Relaxed structures: TaMnB4

Biaxial strain was applied to TaMnB4 in the (0001) plane. Positive strain is tensile. The atoms and the rest of the lattice relaxed, so that the only stress is the imposed one.

TaMnB4 (R3m), -2% biaxial strain in the (0001) plane, spin-polarized, relaxed in PBEsol (GPAW):
{"group": "R3m", "cell": {"a": 2.935, "c": 20.292}, "sites": [["B", "3a", 0, 0, 0.1751], ["B", "3a", 0, 0, 0.3402], ["B", "3a", 0, 0, 0.6739], ["B", "3a", 0, 0, 0.8115], ["Mn", "3a", 0, 0, 0.0749], ["Ta", "3a", 0, 0, 0.9244]]}

TaMnB4 (R3m), -1% biaxial strain in the (0001) plane, spin-polarized, relaxed in PBEsol (GPAW):
{"group": "R3m", "cell": {"a": 2.965, "c": 20.183}, "sites": [["B", "3a", 0, 0, 0.1752], ["B", "3a", 0, 0, 0.3403], ["B", "3a", 0, 0, 0.6738], ["B", "3a", 0, 0, 0.8116], ["Mn", "3a", 0, 0, 0.0744], ["Ta", "3a", 0, 0, 0.9247]]}

TaMnB4 (R3m), +1% biaxial strain in the (0001) plane, spin-polarized, relaxed in PBEsol (GPAW):
{"group": "R3m", "cell": {"a": 3.025, "c": 19.969}, "sites": [["B", "3a", 0, 0, 0.1753], ["B", "3a", 0, 0, 0.3404], ["B", "3a", 0, 0, 0.6737], ["B", "3a", 0, 0, 0.8118], ["Mn", "3a", 0, 0, 0.0734], ["Ta", "3a", 0, 0, 0.9253]]}

TaMnB4 (R3m), +2% biaxial strain in the (0001) plane, spin-polarized, relaxed in PBEsol (GPAW):
{"group": "R3m", "cell": {"a": 3.055, "c": 19.876}, "sites": [["B", "3a", 0, 0, 0.1754], ["B", "3a", 0, 0, 0.3405], ["B", "3a", 0, 0, 0.6737], ["B", "3a", 0, 0, 0.8118], ["Mn", "3a", 0, 0, 0.073], ["Ta", "3a", 0, 0, 0.9256]]}

TaMnB4 (R3m), +2% biaxial strain in the (0001) plane, other dimensions held, spin-polarized, relaxed in PBEsol (GPAW):
{"group": "R3m", "cell": {"a": 3.055, "c": 20.075}, "sites": [["B", "3a", 0, 0, 0.1754], ["B", "3a", 0, 0, 0.3404], ["B", "3a", 0, 0, 0.6734], ["B", "3a", 0, 0, 0.8122], ["Mn", "3a", 0, 0, 0.0732], ["Ta", "3a", 0, 0, 0.9255]]}
